Relaxed structures: Li4CuBr5

A uniaxial stress strained Li4CuBr5 along [11-20]. Positive strain is tensile. Indices refer to the conventional cell of the ordered crystal (R3m). On the cubic axes of the simpler crystal in which Li and Cu aren't told apart, [11-20] is of the type <110>. The atoms and the rest of the lattice relaxed, so that the only stress is the imposed one.

Li4CuBr5 (R3m), relaxed in HSE06 (VASP):
{"group": "R3m", "cell": {"a": 4.118, "c": 50.476}, "sites": [["Br", "3a", 0, 0, 0.1514], ["Br", "3a", 0, 0, 0.3506], ["Br", "3a", 0, 0, 0.5494], ["Br", "3a", 0, 0, 0.7514], ["Br", "3a", 0, 0, 0.9499], ["Cu", "3a", 0, 0, 0.2006], ["Li", "3a", 0, 0, 0.0001], ["Li", "3a", 0, 0, 0.401], ["Li", "3a", 0, 0, 0.5996], ["Li", "3a", 0, 0, 0.8018]]}

Li4CuBr5 (R3m), relaxed in PBEsol (VASP):
{"group": "R3m", "cell": {"a": 4.061, "c": 49.93}, "sites": [["Br", "3a", 0, 0, 0.0504], ["Br", "3a", 0, 0, 0.2482], ["Br", "3a", 0, 0, 0.4515], ["Br", "3a", 0, 0, 0.6493], ["Br", "3a", 0, 0, 0.8478], ["Cu", "3a", 0, 0, 0.799], ["Li", "3a", 0, 0, 0.0001], ["Li", "3a", 0, 0, 0.1978], ["Li", "3a", 0, 0, 0.401], ["Li", "3a", 0, 0, 0.599]]}

Li4CuBr5 (R3m), -1% uniaxial strain along [11-20], relaxed in HSE06 (VASP):
{"group": "Cm", "cell": {"a": 7.164, "b": 4.077, "c": 17.045, "beta": 98.43}, "sites": [["Br", "2a", 0.0472, 0.5, 0.6488], ["Br", "2a", 0.1493, 0, 0.4542], ["Br", "2a", 0.2503, 0.5, 0.2537], ["Br", "2a", 0.3526, 0, 0.052], ["Br", "2a", 0.4503, 0.5, 0.8504], ["Cu", "2a", 0.1996, 0, 0.6018], ["Li", "2a", 0.0038, 0, 0.0006], ["Li", "2a", 0.1011, 0.5, 0.7995], ["Li", "2a", 0.3006, 0.5, 0.4042], ["Li", "2a", 0.4011, 0, 0.2022]]}

Li4CuBr5 (R3m), -1% uniaxial strain along [11-20], relaxed in PBEsol (VASP):
{"group": "Cm", "cell": {"a": 7.069, "b": 4.02, "c": 16.863, "beta": 98.45}, "sites": [["Br", "2a", 0.0477, 0.5, 0.6457], ["Br", "2a", 0.1517, 0, 0.4568], ["Br", "2a", 0.2512, 0.5, 0.2555], ["Br", "2a", 0.35, 0, 0.0523], ["Br", "2a", 0.4489, 0.5, 0.8489], ["Cu", "2a", 0.2018, 0, 0.6027], ["Li", "2a", 0.0005, 0, 0.9996], ["Li", "2a", 0.0995, 0.5, 0.7968], ["Li", "2a", 0.3029, 0.5, 0.4063], ["Li", "2a", 0.4016, 0, 0.2029]]}

Li4CuBr5 (R3m), -1% uniaxial strain along [11-20], relaxed in r2SCAN (VASP):
{"group": "Cm", "cell": {"a": 7.119, "b": 4.052, "c": 16.929, "beta": 98.44}, "sites": [["Br", "2a", 0.0497, 0.5, 0.6474], ["Br", "2a", 0.1504, 0, 0.4557], ["Br", "2a", 0.2465, 0.5, 0.2546], ["Br", "2a", 0.3533, 0, 0.0517], ["Br", "2a", 0.4495, 0.5, 0.849], ["Cu", "2a", 0.2037, 0, 0.6028], ["Li", "2a", 0.0045, 0, 0.9995], ["Li", "2a", 0.1003, 0.5, 0.7984], ["Li", "2a", 0.3015, 0.5, 0.4057], ["Li", "2a", 0.3964, 0, 0.2027]]}

Li4CuBr5 (R3m), +1% uniaxial strain along [11-20], relaxed in HSE06 (VASP):
{"group": "Cm", "cell": {"a": 7.104, "b": 4.16, "c": 16.945, "beta": 97.65}, "sites": [["Br", "2a", 0.0491, 0, 0.1502], ["Br", "2a", 0.1457, 0.5, 0.9483], ["Br", "2a", 0.2507, 0, 0.7463], ["Br", "2a", 0.3477, 0.5, 0.546], ["Br", "2a", 0.4515, 0, 0.3519], ["Cu", "2a", 0.3018, 0.5, 0.3979], ["Li", "2a", 0.1028, 0.5, 0.7972], ["Li", "2a", 0.1982, 0, 0.595], ["Li", "2a", 0.4004, 0, 0.2006], ["Li", "2a", 0.4964, 0.5, 0.9993]]}

Li4CuBr5 (R3m), +1% uniaxial strain along [11-20], relaxed in PBEsol (VASP):
{"group": "Cm", "cell": {"a": 6.997, "b": 4.101, "c": 16.752, "beta": 97.56}, "sites": [["Br", "2a", 0.0497, 0, 0.1515], ["Br", "2a", 0.1488, 0.5, 0.9481], ["Br", "2a", 0.2475, 0, 0.7448], ["Br", "2a", 0.3474, 0.5, 0.5436], ["Br", "2a", 0.4506, 0, 0.3547], ["Cu", "2a", 0.2997, 0.5, 0.3969], ["Li", "2a", 0.0008, 0, 0.0001], ["Li", "2a", 0.0995, 0.5, 0.7967], ["Li", "2a", 0.1987, 0, 0.5933], ["Li", "2a", 0.4015, 0, 0.2029]]}

Li4CuBr5 (R3m), +1% uniaxial strain along [11-20], relaxed in r2SCAN (VASP):
{"group": "Cm", "cell": {"a": 7.048, "b": 4.134, "c": 16.831, "beta": 97.48}, "sites": [["Br", "2a", 0.0498, 0, 0.1514], ["Br", "2a", 0.1451, 0.5, 0.9486], ["Br", "2a", 0.2516, 0, 0.7456], ["Br", "2a", 0.3476, 0.5, 0.5446], ["Br", "2a", 0.4507, 0, 0.353], ["Cu", "2a", 0.3004, 0.5, 0.3969], ["Li", "2a", 0.1035, 0.5, 0.797], ["Li", "2a", 0.1983, 0, 0.5939], ["Li", "2a", 0.4012, 0, 0.2015], ["Li", "2a", 0.496, 0.5, 0.0003]]}

Li4CuBr5 (R3m), +2% uniaxial strain along [11-20], relaxed in HSE06 (VASP):
{"group": "Cm", "cell": {"a": 7.062, "b": 4.201, "c": 16.883, "beta": 97.19}, "sites": [["Br", "2a", 0.0481, 0, 0.1505], ["Br", "2a", 0.1497, 0.5, 0.9487], ["Br", "2a", 0.2493, 0, 0.7464], ["Br", "2a", 0.3468, 0.5, 0.5461], ["Br", "2a", 0.4473, 0, 0.3519], ["Cu", "2a", 0.2988, 0.5, 0.3975], ["Li", "2a", 0.0024, 0, 0.9993], ["Li", "2a", 0.1023, 0.5, 0.7972], ["Li", "2a", 0.1991, 0, 0.5945], ["Li", "2a", 0.4005, 0, 0.2003]]}

Li4CuBr5 (R3m), +2% uniaxial strain along [11-20], relaxed in PBEsol (VASP):
{"group": "Cm", "cell": {"a": 6.96, "b": 4.142, "c": 16.694, "beta": 97.09}, "sites": [["Br", "2a", 0.0491, 0, 0.1517], ["Br", "2a", 0.1481, 0.5, 0.9483], ["Br", "2a", 0.2469, 0, 0.745], ["Br", "2a", 0.347, 0.5, 0.5438], ["Br", "2a", 0.4496, 0, 0.3549], ["Cu", "2a", 0.3001, 0.5, 0.3967], ["Li", "2a", 0.0015, 0, 0.9999], ["Li", "2a", 0.1001, 0.5, 0.7965], ["Li", "2a", 0.1997, 0, 0.5931], ["Li", "2a", 0.4021, 0, 0.2027]]}

Li4CuBr5 (R3m), +2% uniaxial strain along [11-20], relaxed in r2SCAN (VASP):
{"group": "Cm", "cell": {"a": 7.011, "b": 4.175, "c": 16.77, "beta": 97.1}, "sites": [["Br", "2a", 0.0484, 0, 0.1513], ["Br", "2a", 0.1484, 0.5, 0.9488], ["Br", "2a", 0.2504, 0, 0.7459], ["Br", "2a", 0.3464, 0.5, 0.545], ["Br", "2a", 0.4469, 0, 0.3534], ["Cu", "2a", 0.298, 0.5, 0.3968], ["Li", "2a", 0.0013, 0, 0.9994], ["Li", "2a", 0.1039, 0.5, 0.797], ["Li", "2a", 0.1992, 0, 0.5937], ["Li", "2a", 0.4014, 0, 0.2013]]}

Li4CuBr5 (R3m), +2% uniaxial strain along [11-20], other dimensions held, relaxed in HSE06 (VASP):
{"group": "Cm", "cell": {"a": 7.133, "b": 4.201, "c": 16.991, "beta": 98.04}, "sites": [["Br", "2a", 0.0493, 0, 0.1506], ["Br", "2a", 0.1482, 0.5, 0.9485], ["Br", "2a", 0.2499, 0, 0.7463], ["Br", "2a", 0.3466, 0.5, 0.5461], ["Br", "2a", 0.4475, 0, 0.3525], ["Cu", "2a", 0.2987, 0.5, 0.3977], ["Li", "2a", 0.0006, 0, 0.999], ["Li", "2a", 0.103, 0.5, 0.7968], ["Li", "2a", 0.1984, 0, 0.5944], ["Li", "2a", 0.4019, 0, 0.2007]]}

Li4CuBr5 (R3m), +2% uniaxial strain along [11-20], other dimensions held, relaxed in PBEsol (VASP):
{"group": "Cm", "cell": {"a": 7.033, "b": 4.142, "c": 16.808, "beta": 98.02}, "sites": [["Br", "2a", 0.0491, 0, 0.1519], ["Br", "2a", 0.1482, 0.5, 0.9483], ["Br", "2a", 0.247, 0, 0.7448], ["Br", "2a", 0.3474, 0.5, 0.5435], ["Br", "2a", 0.4492, 0, 0.3553], ["Cu", "2a", 0.2994, 0.5, 0.3967], ["Li", "2a", 0.0015, 0, 0.9999], ["Li", "2a", 0.1002, 0.5, 0.7964], ["Li", "2a", 0.1999, 0, 0.5928], ["Li", "2a", 0.4022, 0, 0.2029]]}

Li4CuBr5 (R3m), +2% uniaxial strain along [11-20], other dimensions held, relaxed in r2SCAN (VASP):
{"group": "Cm", "cell": {"a": 7.089, "b": 4.175, "c": 16.871, "beta": 98.05}, "sites": [["Br", "2a", 0.0487, 0, 0.1514], ["Br", "2a", 0.1482, 0.5, 0.9488], ["Br", "2a", 0.2511, 0, 0.746], ["Br", "2a", 0.3466, 0.5, 0.5448], ["Br", "2a", 0.4472, 0, 0.3536], ["Cu", "2a", 0.2978, 0.5, 0.3967], ["Li", "2a", 0.0006, 0, 0.9996], ["Li", "2a", 0.1043, 0.5, 0.7968], ["Li", "2a", 0.1987, 0, 0.5938], ["Li", "2a", 0.4011, 0, 0.2012]]}
